Relaxed structures: HgCd3S3Te

In HgCd3S3Te, every Cd atom was replaced by Be or Mg. Each began in the structure of HgCd3S3Te, and the atoms and the lattice relaxed within its symmetry.

HgCd3S3Te (R3m), relaxed in SOGGA (VASP):
{"group": "R3m", "cell": {"a": 4.223, "c": 41.603}, "sites": [["Cd", "3a", 0, 0, 0.2476], ["Cd", "3a", 0, 0, 0.5021], ["Cd", "3a", 0, 0, 0.9932], ["Hg", "3a", 0, 0, 0.7575], ["S", "3a", 0, 0, 0.3084], ["S", "3a", 0, 0, 0.5629], ["S", "3a", 0, 0, 0.8176], ["Te", "3a", 0, 0, 0.0606]]}

HgCd3S3Te (R3m), relaxed in PBEsol+D3 (SIESTA):
{"group": "R3m", "cell": {"a": 4.208, "c": 41.389}, "sites": [["Cd", "3a", 0, 0, 0.2474], ["Cd", "3a", 0, 0, 0.5022], ["Cd", "3a", 0, 0, 0.9927], ["Hg", "3a", 0, 0, 0.7579], ["S", "3a", 0, 0, 0.3082], ["S", "3a", 0, 0, 0.563], ["S", "3a", 0, 0, 0.8183], ["Te", "3a", 0, 0, 0.0603]]}

HgBe3S3Te (R3m), unstable to distortion according to a learned potential, relaxed in r2SCAN (VASP):
{"group": "R3m", "cell": {"a": 3.384, "c": 46.479}, "sites": [["Be", "3a", 0, 0, 0.2477], ["Be", "3a", 0, 0, 0.5197], ["Be", "3a", 0, 0, 0.9753], ["Hg", "3a", 0, 0, 0.7785], ["S", "3a", 0, 0, 0.2941], ["S", "3a", 0, 0, 0.5662], ["S", "3a", 0, 0, 0.8385], ["Te", "3a", 0, 0, 0.0298]]}

HgBe3S3Te (R3m), unstable to distortion according to a learned potential, relaxed in PBEsol (VASP):
{"group": "R3m", "cell": {"a": 3.352, "c": 45.513}, "sites": [["Be", "3a", 0, 0, 0.0235], ["Be", "3a", 0, 0, 0.4809], ["Be", "3a", 0, 0, 0.7521], ["Hg", "3a", 0, 0, 0.2226], ["S", "3a", 0, 0, 0.1627], ["S", "3a", 0, 0, 0.4341], ["S", "3a", 0, 0, 0.7054], ["Te", "3a", 0, 0, 0.9687]]}

HgBe3S3Te (R3m), unstable to distortion according to a learned potential, relaxed in SOGGA (VASP):
{"group": "R3m", "cell": {"a": 3.337, "c": 45.053}, "sites": [["Be", "3a", 0, 0, 0.248], ["Be", "3a", 0, 0, 0.5187], ["Be", "3a", 0, 0, 0.9771], ["Hg", "3a", 0, 0, 0.7766], ["S", "3a", 0, 0, 0.295], ["S", "3a", 0, 0, 0.5657], ["S", "3a", 0, 0, 0.8366], ["Te", "3a", 0, 0, 0.0323]]}

HgMg3S3Te (R3m), relaxed in PBEsol+D3 (SIESTA):
{"group": "R3m", "cell": {"a": 4.15, "c": 40.571}, "sites": [["Hg", "3a", 0, 0, 0.7592], ["Mg", "3a", 0, 0, 0.2467], ["Mg", "3a", 0, 0, 0.5025], ["Mg", "3a", 0, 0, 0.9908], ["S", "3a", 0, 0, 0.3073], ["S", "3a", 0, 0, 0.5631], ["S", "3a", 0, 0, 0.821], ["Te", "3a", 0, 0, 0.0595]]}

HgMg3S3Te (R3m), held on the lattice of HgCd3S3Te, relaxed in r2SCAN (VASP):
{"group": "R3m", "cell": {"a": 4.28, "c": 42.073}, "sites": [["Hg", "3a", 0, 0, 0.2418], ["Mg", "3a", 0, 0, 0.0089], ["Mg", "3a", 0, 0, 0.4968], ["Mg", "3a", 0, 0, 0.7528], ["S", "3a", 0, 0, 0.1798], ["S", "3a", 0, 0, 0.437], ["S", "3a", 0, 0, 0.693], ["Te", "3a", 0, 0, 0.94]]}

HgMg3S3Te (R3m), held on the lattice of HgCd3S3Te, relaxed in PBEsol (VASP):
{"group": "R3m", "cell": {"a": 4.24, "c": 41.768}, "sites": [["Hg", "3a", 0, 0, 0.7584], ["Mg", "3a", 0, 0, 0.2472], ["Mg", "3a", 0, 0, 0.5029], ["Mg", "3a", 0, 0, 0.9913], ["S", "3a", 0, 0, 0.3072], ["S", "3a", 0, 0, 0.5629], ["S", "3a", 0, 0, 0.8199], ["Te", "3a", 0, 0, 0.0603]]}
